Tetragonal CdY2GaO from first principles

CdY2GaO was derived from CaY2AlO (P4/mmm) by replacing Al by Ga, then replacing Ca by Cd.

Method
We optimised the atoms and lattice with plane-wave r2SCAN in our DFT code, keeping the symmetry. We then ran the hybrid HSE06 (our DFT code) on the result. For comparison we relaxed it with PBEsol (our DFT code) and the machine-learned potential MACE-MPA-0.

Computing times, on virtual CPUs of a shared AMD EPYC server
Method | k-points | One run
r2SCAN (our DFT code) | 8×8×8 | 39 s on 1 CPU
r2SCAN (VASP) | 8×8×8 | not given
PBEsol (our DFT code) | 8×8×8 | 28 s on 1 CPU
r2SCAN-L (VASP) | 8×8×8 | not given
r2SCAN (our DFT code, second run) | 8×8×8 | 24 s on 1 CPU
HSE06 (our DFT code) | 7×7×7 | 68 s on 4 CPUs
HISS (our DFT code) | 7×7×7 | 76 s on 4 CPUs
MACE-MPA-0 | n/a | under 1 s on 1 CPU
One run is the wall time to compute the 5-atom cell from scratch, at fixed geometry with those k-points, plus any analysis of its bands, orbitals and charges, which differs between methods.

A machine-learned potential finds that this structure, once disturbed, distorts and gains at least 35 meV per atom. HSE06 tends to make a metal's bands too wide and its moments too large, so a GGA is often nearer to measurement. The density of states is a broadened average over interpolated bands, and can be 20% or more from the value at the Fermi level itself.

Structure
The crystal is tetragonal, P4/mmm (No. 123), with a = 4.620 Å, c = 4.758 Å. Its sites are O 1b (0, 0, 1/2); Ga 1c (1/2, 1/2, 0); Cd 1a (0, 0, 0); Y 2e (0, 1/2, 1/2).

Properties
Property | Method and value
Formation energy (eV/atom) | r2SCAN gives −1.267, PBEsol gives −1.200, MACE-MPA-0 gives −1.203
Volume per atom (Å³) | r2SCAN gives 20.32, PBEsol gives 19.78, MACE-MPA-0 gives 20.30
Bulk modulus (GPa) | PBEsol gives 84, MACE-MPA-0 gives 75
Density of states at E_F (states/eV per atom) | r2SCAN gives 0.44, HSE06 gives 0.37, PBEsol gives 0.45
Shear modulus (GPa) | PBEsol gives 46, MACE-MPA-0 gives 36
Debye temperature from elasticity (K) | PBEsol gives 331, MACE-MPA-0 gives 294
Highest phonon at Γ (cm⁻¹) | PBEsol gives 404, MACE-MPA-0 gives 341

It has no band gap in r2SCAN, and the states at the Fermi level are mainly Y d. It has none in HSE06 or HISS either.

Stability
At 0 K, PBEsol finds a vibration that is very soft or unstable.